Relaxed structures: Sc3InGa2N6

One point defect at a time was put into Sc3InGa2N6: N vacancy (site 2 of 6); In-on-Sc antisite (site 2 of 3). The perfect cell has 24 atoms. Its lattice was held, and the atoms relaxed.

A neutral N vacancy (site 2 of 6) in Sc3InGa2N6 (Cm), 24-atom cell, relaxed in PBEsol:
23
Lattice="-1.805 -3.1492 5.1094 1.805 -3.1492 -5.1094 8.0602 1.5746 -0.0221" pbc="T T T"
In 6.969 -1.663 -4.311
N 5.256 -3.15 -3.822
N 2.262 -3.177 -3.03
Ga 8.946 -0.004 -2.556
Ga 0.926 -4.719 -2.42
N 7.547 -1.575 -2.034
Sc 5.977 -3.152 -1.718
N 4.452 -1.571 -1.366
Sc 2.977 -3.145 -0.875
N 1.385 -1.577 -0.452
N 1.446 -4.721 -0.439
Ga 0.089 -6.237 0.017
Ga 0.091 -3.211 0.014
N 6.679 -3.148 0.476
In 5.168 -1.482 0.801
N 3.535 -3.152 1.263
Sc 2.047 -4.726 1.678
Sc 2.024 -1.573 1.663
N 0.458 -3.121 2.08
N 5.744 -1.575 3.079
Sc 4.182 -3.145 3.279
N 2.654 -1.579 3.743
Sc 1.149 -3.154 4.222

A neutral In-on-Sc antisite (site 2 of 3) in Sc3InGa2N6 (Cm), 24-atom cell, relaxed in PBEsol:
24
Lattice="-1.805 -3.1492 5.1094 1.805 -3.1492 -5.1094 8.0602 1.5746 -0.0221" pbc="T T T"
Ga 1.809 -3.148 -5.101
In 6.889 -1.587 -4.259
N 5.282 -3.15 -3.827
N 2.302 -3.147 -3.034
Ga 8.96 -0.005 -2.573
Ga 0.905 -4.72 -2.546
N 7.547 -1.581 -2.085
Sc 6.04 -3.147 -1.699
Sc 6.032 -0.002 -1.704
N 4.519 -1.53 -1.354
In 2.981 -3.148 -0.891
N 1.406 -4.737 -0.465
N 1.402 -1.561 -0.467
Ga 0.027 -3.15 0.016
N 6.687 -3.146 0.458
N 6.696 -0.004 0.469
In 5.085 -1.562 0.848
N 3.532 -3.148 1.309
Sc 2.022 -4.722 1.673
Sc 2.022 -1.576 1.673
N 0.549 -3.15 2.109
N 5.751 -1.569 3.022
N 2.715 -1.619 3.757
Sc 1.113 -3.15 4.212
